Relaxed structures: BaRu2SiP

A uniaxial stress strained BaRu2SiP along [001]. Positive strain is tensile. The atoms and the rest of the lattice relaxed, so that the only stress is the imposed one.

BaRu2SiP (I4mm), relaxed in LDA (VASP):
{"group": "I4mm", "cell": {"a": 4.123, "c": 11.109}, "sites": [["Ba", "2a", 0, 0, 0.998], ["P", "2a", 0, 0, 0.3466], ["Ru", "4b", 0, 0.5, 0.2546], ["Si", "2a", 0, 0, 0.655]]}

BaRu2SiP (I4mm), relaxed in r2SCAN+SOC (our DFT code):
{"group": "I4mm", "cell": {"a": 4.155, "c": 11.688}, "sites": [["Ba", "2a", 0, 0, 0.9977], ["P", "2a", 0, 0, 0.3409], ["Ru", "4b", 0, 0.5, 0.2544], ["Si", "2a", 0, 0, 0.6614]]}

BaRu2SiP (I4mm), relaxed in OFR2 (VASP):
{"group": "I4mm", "cell": {"a": 4.141, "c": 11.455}, "sites": [["Ba", "2a", 0, 0, 0.9978], ["P", "2a", 0, 0, 0.3437], ["Ru", "4b", 0, 0.5, 0.2545], ["Si", "2a", 0, 0, 0.6583]]}

BaRu2SiP (I4mm), -1% uniaxial strain along [001], relaxed in r2SCAN (our DFT code):
{"group": "I4mm", "cell": {"a": 4.163, "c": 11.561}, "sites": [["Ba", "2a", 0, 0, 0.9979], ["P", "2a", 0, 0, 0.3411], ["Ru", "4b", 0, 0.5, 0.2544], ["Si", "2a", 0, 0, 0.6609]]}

BaRu2SiP (I4mm), -1% uniaxial strain along [001], relaxed in PBEsol (our DFT code):
{"group": "I4mm", "cell": {"a": 4.143, "c": 11.151}, "sites": [["Ba", "2a", 0, 0, 0.9982], ["P", "2a", 0, 0, 0.3456], ["Ru", "4b", 0, 0.5, 0.2546], ["Si", "2a", 0, 0, 0.6557]]}

BaRu2SiP (I4mm), -1% uniaxial strain along [001], relaxed in r2SCAN+SOC (our DFT code):
{"group": "I4mm", "cell": {"a": 4.162, "c": 11.571}, "sites": [["Ba", "2a", 0, 0, 0.9979], ["P", "2a", 0, 0, 0.3412], ["Ru", "4b", 0, 0.5, 0.2544], ["Si", "2a", 0, 0, 0.6609]]}

BaRu2SiP (I4mm), -1% uniaxial strain along [001], relaxed in OFR2 (VASP):
{"group": "I4mm", "cell": {"a": 4.149, "c": 11.341}, "sites": [["Ba", "2a", 0, 0, 0.998], ["P", "2a", 0, 0, 0.3442], ["Ru", "4b", 0, 0.5, 0.2544], ["Si", "2a", 0, 0, 0.6578]]}

BaRu2SiP (I4mm), -1% uniaxial strain along [001], relaxed in HSE06 (our DFT code):
{"group": "I4mm", "cell": {"a": 4.166, "c": 11.33}, "sites": [["Ba", "2a", 0, 0, 0.9983], ["P", "2a", 0, 0, 0.3394], ["Ru", "4b", 0, 0.5, 0.2545], ["Si", "2a", 0, 0, 0.6621]]}

BaRu2SiP (I4mm), -2% uniaxial strain along [001], relaxed in r2SCAN (our DFT code):
{"group": "I4mm", "cell": {"a": 4.171, "c": 11.444}, "sites": [["Ba", "2a", 0, 0, 0.9981], ["P", "2a", 0, 0, 0.3416], ["Ru", "4b", 0, 0.5, 0.2543], ["Si", "2a", 0, 0, 0.6604]]}

BaRu2SiP (I4mm), -2% uniaxial strain along [001], relaxed in PBEsol (our DFT code):
{"group": "I4mm", "cell": {"a": 4.15, "c": 11.038}, "sites": [["Ba", "2a", 0, 0, 0.9984], ["P", "2a", 0, 0, 0.3462], ["Ru", "4b", 0, 0.5, 0.2546], ["Si", "2a", 0, 0, 0.655]]}

BaRu2SiP (I4mm), -2% uniaxial strain along [001], relaxed in r2SCAN+SOC (our DFT code):
{"group": "I4mm", "cell": {"a": 4.17, "c": 11.455}, "sites": [["Ba", "2a", 0, 0, 0.9981], ["P", "2a", 0, 0, 0.3417], ["Ru", "4b", 0, 0.5, 0.2543], ["Si", "2a", 0, 0, 0.6604]]}

BaRu2SiP (I4mm), -2% uniaxial strain along [001], relaxed in OFR2 (VASP):
{"group": "I4mm", "cell": {"a": 4.156, "c": 11.227}, "sites": [["Ba", "2a", 0, 0, 0.9982], ["P", "2a", 0, 0, 0.3447], ["Ru", "4b", 0, 0.5, 0.2544], ["Si", "2a", 0, 0, 0.6572]]}

BaRu2SiP (I4mm), -2% uniaxial strain along [001], relaxed in HSE06 (our DFT code):
{"group": "I4mm", "cell": {"a": 4.171, "c": 11.216}, "sites": [["Ba", "2a", 0, 0, 0.9985], ["P", "2a", 0, 0, 0.3401], ["Ru", "4b", 0, 0.5, 0.2545], ["Si", "2a", 0, 0, 0.6613]]}

BaRu2SiP (I4mm), -3% uniaxial strain along [001], relaxed in r2SCAN (our DFT code):
{"group": "I4mm", "cell": {"a": 4.178, "c": 11.327}, "sites": [["Ba", "2a", 0, 0, 0.9983], ["P", "2a", 0, 0, 0.3421], ["Ru", "4b", 0, 0.5, 0.2543], ["Si", "2a", 0, 0, 0.6598]]}

BaRu2SiP (I4mm), -3% uniaxial strain along [001], relaxed in PBEsol (our DFT code):
{"group": "I4mm", "cell": {"a": 4.156, "c": 10.925}, "sites": [["Ba", "2a", 0, 0, 0.9986], ["P", "2a", 0, 0, 0.3469], ["Ru", "4b", 0, 0.5, 0.2546], ["Si", "2a", 0, 0, 0.6542]]}

BaRu2SiP (I4mm), -3% uniaxial strain along [001], relaxed in LDA (VASP):
{"group": "I4mm", "cell": {"a": 4.143, "c": 10.776}, "sites": [["Ba", "2a", 0, 0, 0.9986], ["P", "2a", 0, 0, 0.3486], ["Ru", "4b", 0, 0.5, 0.2545], ["Si", "2a", 0, 0, 0.6527]]}

BaRu2SiP (I4mm), -3% uniaxial strain along [001], relaxed in r2SCAN+SOC (our DFT code):
{"group": "I4mm", "cell": {"a": 4.177, "c": 11.338}, "sites": [["Ba", "2a", 0, 0, 0.9983], ["P", "2a", 0, 0, 0.3422], ["Ru", "4b", 0, 0.5, 0.2543], ["Si", "2a", 0, 0, 0.6598]]}

BaRu2SiP (I4mm), -3% uniaxial strain along [001], relaxed in OFR2 (VASP):
{"group": "I4mm", "cell": {"a": 4.163, "c": 11.112}, "sites": [["Ba", "2a", 0, 0, 0.9983], ["P", "2a", 0, 0, 0.3452], ["Ru", "4b", 0, 0.5, 0.2543], ["Si", "2a", 0, 0, 0.6566]]}

BaRu2SiP (I4mm), -3% uniaxial strain along [001], relaxed in HSE06 (our DFT code):
{"group": "I4mm", "cell": {"a": 4.176, "c": 11.102}, "sites": [["Ba", "2a", 0, 0, 0.9986], ["P", "2a", 0, 0, 0.3408], ["Ru", "4b", 0, 0.5, 0.2544], ["Si", "2a", 0, 0, 0.6604]]}

BaRu2SiP (I4mm), -3% uniaxial strain along [001], other dimensions held, relaxed in r2SCAN (our DFT code):
{"group": "I4mm", "cell": {"a": 4.156, "c": 11.327}, "sites": [["Ba", "2a", 0, 0, 0.9982], ["P", "2a", 0, 0, 0.343], ["Ru", "4b", 0, 0.5, 0.2543], ["Si", "2a", 0, 0, 0.6589]]}

BaRu2SiP (I4mm), -3% uniaxial strain along [001], other dimensions held, relaxed in PBEsol (our DFT code):
{"group": "I4mm", "cell": {"a": 4.137, "c": 10.925}, "sites": [["Ba", "2a", 0, 0, 0.9985], ["P", "2a", 0, 0, 0.3478], ["Ru", "4b", 0, 0.5, 0.2546], ["Si", "2a", 0, 0, 0.6534]]}

BaRu2SiP (I4mm), -3% uniaxial strain along [001], other dimensions held, relaxed in r2SCAN+SOC (our DFT code):
{"group": "I4mm", "cell": {"a": 4.155, "c": 11.338}, "sites": [["Ba", "2a", 0, 0, 0.9982], ["P", "2a", 0, 0, 0.3431], ["Ru", "4b", 0, 0.5, 0.2543], ["Si", "2a", 0, 0, 0.6589]]}

BaRu2SiP (I4mm), -3% uniaxial strain along [001], other dimensions held, relaxed in OFR2 (VASP):
{"group": "I4mm", "cell": {"a": 4.141, "c": 11.112}, "sites": [["Ba", "2a", 0, 0, 0.9983], ["P", "2a", 0, 0, 0.3462], ["Ru", "4b", 0, 0.5, 0.2544], ["Si", "2a", 0, 0, 0.6556]]}

BaRu2SiP (I4mm), -3% uniaxial strain along [001], other dimensions held, relaxed in HSE06 (our DFT code):
{"group": "I4mm", "cell": {"a": 4.161, "c": 11.102}, "sites": [["Ba", "2a", 0, 0, 0.9986], ["P", "2a", 0, 0, 0.3414], ["Ru", "4b", 0, 0.5, 0.2545], ["Si", "2a", 0, 0, 0.6599]]}
